Trigonal PbZn5S4Se2 from first principles

This crystal was derived from PbCd5S4Se2 (P3m1; itself made from CdS by substitution) by replacing Cd by Zn.

The geometry is from r2SCAN (VASP, 450 eV cutoff) under symmetry constraints. Single-point runs followed with the hybrid HSE06 (VASP). Values from PBEsol (GPAW) and the machine-learned potential PET-OMat-S follow a separate relaxation.

Computing times, on virtual CPUs of a shared Intel Xeon server
Method | k-points | One run
r2SCAN (VASP) | 7×7×1 | not given
r2SCAN (GPAW) | 7×7×1 | 11 min on 6 CPUs
PBEsol (GPAW) | 7×7×1 | 2.6 min on 2 CPUs
TPSS (VASP) | 7×7×1 | not given
PBE0 (VASP) | 4×4×1 | not given
HSE06 (VASP) | 4×4×1 | not given
PET-OMat-S | n/a | under 1 s on 1 CPU
One run is the wall time to compute the 12-atom cell from scratch, at fixed geometry with those k-points, plus any analysis of its bands, orbitals and charges, which differs between methods.

A machine-learned potential finds that this structure, once disturbed, distorts and gains at least 27 meV per atom. Spin-orbit coupling is left out of the properties listed below, though the crystal holds Pb. The formation energy's elemental references include the S8 molecule.

Property | r2SCAN | HSE06 | PBEsol | PET-OMat-S
Band gap (eV) | 0.18 | 0.65 | 0.00 | n/a
Formation energy (eV/atom) | −0.819 | n/a | −0.663 | −0.683
Volume per atom (Å³) | 22.50 | n/a | 22.03 | 23.23

PBE0 typically makes a semiconductor's gap 0.5 eV too wide. The hybrid PBE0 in the program VASP disagrees on the band gap, giving 1.33 eV.

At 0 K, PET-OMat-S finds a vibration that is very soft or unstable.

The crystal is trigonal (P3m1). Its primitive cell in POSCAR format:
PbZn5S4Se2
1.0
3.8953 0 0
-1.9476 3.3734 0
0 0 20.5438
S Se Zn Pb
4 2 5 1
Direct
0 0 0.6338
0.6667 0.3333 0.4846
0 0 0.9332
0.6667 0.3333 0.7834
0 0 0.3256
0.6667 0.3333 0.0874
0.6667 0.3333 0.9656
0 0 0.5175
0.6667 0.3333 0.3692
0 0 0.8167
0.6667 0.3333 0.6669
0 0 0.1701

Pb has 4 Se at 2.82 to 3.19 Å.